Relaxed structures: TaNO

Films of TaNO with (110) faces were cut to different thicknesses. Each has the bulk's composition, and bare surfaces. The in-plane lattice was held at the bulk's, and all atoms relaxed.

The (110) surface of TaNO (C2/m), 3.7 Å film, relaxed in PBEsol (VASP):
12
Lattice="6.6983 0.0003 0 -1.977 6.5145 0 0 0 15.6947" pbc="T T F"
O 0.765 1.82 6.367
N 4.755 2.905 6.902
O 1.989 4.264 7.229
Ta 0.124 3.553 7.273
N -0.904 5.29 7.442
Ta 3.816 4.627 7.822
Ta 0.905 0.741 7.873
N 5.625 0.078 8.253
Ta 4.597 1.814 8.422
O 2.732 1.103 8.466
N -0.034 2.463 8.792
O 3.956 3.548 9.328

The (110) surface of TaNO (C2/m), 7.4 Å film, relaxed in PBEsol (VASP):
24
Lattice="6.6983 0.0003 0 -1.977 6.5145 0 0 0 19.3866" pbc="T T F"
O 0.734 1.825 6.449
N 4.811 2.988 6.964
O 1.981 4.281 7.106
Ta 0.094 3.52 7.249
N -0.833 5.329 7.348
Ta 3.782 4.592 7.669
Ta 0.929 0.621 7.926
N 5.586 0.101 7.961
O 2.805 1.15 8.251
Ta 4.596 1.654 8.457
N 0.018 2.61 8.895
O 3.795 3.885 9.374
O 0.926 0.336 10.012
N 4.704 1.611 10.492
Ta 0.125 2.566 10.93
O 1.916 3.071 11.135
N -0.865 4.12 11.426
Ta 3.792 3.6 11.461
Ta -1.038 6.143 11.717
N 3.577 5.406 12.038
Ta 4.627 0.7 12.138
O 0.763 6.454 12.28
N -0.09 1.233 12.422
O 3.987 2.395 12.938

The (110) surface of TaNO (C2/m), 11.1 Å film, relaxed in PBEsol (VASP):
36
Lattice="6.6983 0.0003 0 -1.977 6.5145 0 0 0 23.0786" pbc="T T F"
O 0.734 1.84 6.471
N 4.803 3.005 6.953
O 1.968 4.333 7.033
Ta 0.071 3.555 7.222
N -0.855 5.371 7.347
Ta 3.762 4.639 7.61
N 5.564 0.142 8.017
Ta 0.913 0.657 7.967
O 2.797 1.177 8.32
Ta 4.582 1.718 8.506
N 0.01 2.687 8.882
O 3.753 3.864 9.287
O 0.839 0.455 10.056
N 4.754 1.768 10.576
Ta 0.092 2.57 10.894
O 1.908 3.081 11.117
Ta 3.777 3.508 11.344
N -0.84 4.148 11.393
N 3.584 5.44 11.686
Ta -1.032 6.08 11.734
O 0.836 6.507 11.962
Ta 4.63 0.503 12.185
N -0.033 1.305 12.503
O 3.883 2.618 13.023
O -1.009 5.724 13.792
N 4.712 0.386 14.197
Ta 0.139 1.356 14.573
O 1.924 1.896 14.759
Ta 3.808 2.417 15.111
N -0.843 2.931 15.061
Ta -1.018 4.949 15.468
N 3.599 4.216 15.731
Ta 2.674 6.033 15.857
O 0.776 5.255 16.046
N 6.616 0.068 16.125
O 3.988 1.233 16.608
